Relaxed structures: Cd3Se2Te

Films of Cd3Se2Te with (110) faces were cut to different thicknesses. Each has the bulk's composition, and bare surfaces. Indices refer to the conventional cell of the ordered crystal (Cmc21). On the hexagonal axes of the simpler crystal in which Se and Te aren't told apart, (110) is of the type {21-30}. The in-plane lattice was held at the bulk's, and all atoms relaxed.

Cd3Se2Te (Cmc21), relaxed in r2SCAN (VASP):
{"group": "Cmc2_1", "cell": {"a": 4.443, "b": 23.051, "c": 7.248}, "sites": [["Cd", "4a", 0, 0.1045, 0.491], ["Cd", "4a", 0, 0.2156, 0.0177], ["Cd", "4a", 0, 0.4453, 0.4911], ["Se", "4a", 0, 0.1052, 0.1221], ["Se", "4a", 0, 0.4463, 0.1208], ["Te", "4a", 0, 0.219, 0.6298]]}

The (110) surface of Cd3Se2Te (Cmc21), 4.3 Å film, relaxed in r2SCAN (VASP):
12
Lattice="7.2478 0 0 0 11.7373 0 0 0 16.4209" pbc="T T F"
Se 4.643 9.277 6.542
Te 1.031 6.73 6.607
Cd 7.085 9.12 7.389
Se 4.727 1.724 7.59
Cd 3.511 7.264 7.742
Cd 3.444 11.215 7.767
Cd 7.068 1.365 8.654
Cd 7.135 5.315 8.678
Se 1.104 10.856 8.831
Cd 3.461 3.46 9.032
Te 4.655 5.85 9.814
Se 1.019 3.303 9.879

The (110) surface of Cd3Se2Te (Cmc21), 4.3 Å film, relaxed in PBEsol (VASP):
12
Lattice="7.187 0 0 0 11.629 0 0 0 16.4209" pbc="T T F"
Te 1.029 6.697 6.614
Se 4.608 9.183 6.559
Cd 7.028 9.056 7.429
Se 4.684 1.696 7.54
Cd 3.487 7.187 7.766
Cd 3.401 11.098 7.783
Cd 6.994 1.365 8.638
Cd 7.081 5.277 8.655
Se 1.091 10.768 8.881
Cd 3.435 3.407 8.992
Te 4.622 5.766 9.807
Se 1.014 3.281 9.862

The (110) surface of Cd3Se2Te (Cmc21), 8.7 Å film, relaxed in r2SCAN (VASP):
24
Lattice="7.2478 0 0 0 11.7373 0 0 0 20.7474" pbc="T T F"
Se 4.56 9.433 6.405
Te 0.912 6.568 6.6
Cd 6.98 8.998 7.193
Cd 3.439 7.331 7.381
Se 4.533 1.71 7.788
Cd 3.764 10.994 8.368
Se 1.005 10.902 8.53
Cd 6.937 1.436 8.602
Cd 0.219 5.758 9.192
Te 4.621 5.872 9.451
Cd 3.684 3.195 9.759
Se 0.987 3.279 9.935
Se 4.611 10.143 10.813
Cd 0.06 10.227 10.988
Te 0.997 7.55 11.297
Cd 3.843 7.664 11.556
Cd 3.313 0.249 12.145
Se 4.629 2.521 12.217
Cd 0.14 2.428 12.379
Se 0.909 11.712 12.959
Cd 7.063 6.091 13.366
Cd 3.356 4.424 13.554
Te 4.536 6.854 14.147
Se 0.936 3.99 14.342

The (110) surface of Cd3Se2Te (Cmc21), 8.7 Å film, relaxed in PBEsol (VASP):
24
Lattice="7.187 0 0 0 11.629 0 0 0 20.7474" pbc="T T F"
Se 4.518 9.358 6.424
Te 0.904 6.509 6.632
Cd 6.916 8.918 7.226
Cd 3.41 7.274 7.413
Se 4.487 1.69 7.797
Cd 3.741 10.883 8.404
Se 1.005 10.8 8.547
Cd 6.872 1.419 8.626
Cd 0.215 5.724 9.207
Te 4.582 5.813 9.456
Cd 3.655 3.158 9.77
Se 0.981 3.261 9.929
Se 4.574 10.037 10.818
Cd 0.062 10.141 10.978
Te 0.989 7.486 11.291
Cd 3.808 7.575 11.54
Cd 3.279 0.25 12.122
Se 4.599 2.499 12.2
Cd 0.148 2.416 12.343
Se 0.894 11.608 12.95
Cd 7.004 6.024 13.334
Cd 3.323 4.381 13.521
Te 4.498 6.789 14.116
Se 0.925 3.94 14.324

The (110) surface of Cd3Se2Te (Cmc21), 13.0 Å film, relaxed in r2SCAN (VASP):
36
Lattice="7.2478 0 0 0 11.7373 0 0 0 25.0739" pbc="T T F"
Se 4.518 9.449 6.424
Te 0.869 6.572 6.546
Cd 6.945 8.998 7.171
Cd 3.403 7.312 7.319
Se 4.484 1.727 7.809
Cd 3.725 11.017 8.392
Se 0.972 10.906 8.505
Cd 6.888 1.423 8.601
Cd 0.173 5.734 9.13
Te 4.586 5.789 9.342
Cd 3.633 3.127 9.847
Se 0.944 3.277 9.922
Se 4.602 10.169 10.812
Cd 0.038 10.145 10.928
Te 0.999 7.513 11.219
Cd 3.829 7.669 11.319
Cd 0.021 2.544 12.332
Se 4.578 2.461 12.276
Cd 3.645 11.721 12.742
Se 0.954 0.066 12.798
Cd 0.205 6.596 13.755
Te 4.623 6.751 13.855
Cd 3.662 4.12 14.146
Se 0.978 4.096 14.262
Se 4.568 10.988 15.152
Cd 0.009 11.138 15.227
Te 0.962 8.476 15.732
Cd 3.797 8.531 15.943
Cd 3.264 1.105 16.473
Se 4.596 3.359 16.569
Cd 0.101 3.247 16.682
Se 0.86 0.801 17.265
Cd 7.027 6.953 17.755
Cd 3.322 5.267 17.903
Te 4.493 7.693 18.528
Se 0.894 4.816 18.65

The (110) surface of Cd3Se2Te (Cmc21), 13.0 Å film, relaxed in PBEsol (VASP):
36
Lattice="7.187 0 0 0 11.629 0 0 0 25.0739" pbc="T T F"
Se 4.478 9.368 6.462
Te 0.861 6.511 6.599
Cd 6.884 8.916 7.227
Cd 3.374 7.251 7.377
Se 4.442 1.713 7.832
Cd 3.704 10.911 8.437
Se 0.975 10.805 8.542
Cd 6.826 1.407 8.643
Cd 0.168 5.694 9.165
Te 4.548 5.73 9.375
Cd 3.604 3.092 9.87
Se 0.939 3.256 9.941
Se 4.563 10.075 10.832
Cd 0.037 10.05 10.938
Te 0.991 7.443 11.234
Cd 3.794 7.597 11.327
Se 4.539 2.44 12.277
Cd 0.02 2.518 12.326
Cd 3.613 11.615 12.748
Se 0.945 0.064 12.797
Cd 0.201 6.536 13.747
Te 4.584 6.69 13.839
Cd 3.631 4.083 14.136
Se 0.969 4.059 14.242
Se 4.532 10.877 15.133
Cd 0.01 11.041 15.204
Te 0.954 8.403 15.698
Cd 3.762 8.439 15.909
Cd 3.232 1.097 16.431
Se 4.568 3.328 16.532
Cd 0.11 3.223 16.637
Se 0.848 0.791 17.241
Cd 6.968 6.883 17.697
Cd 3.291 5.217 17.847
Te 4.455 7.622 18.475
Se 0.885 4.765 18.612
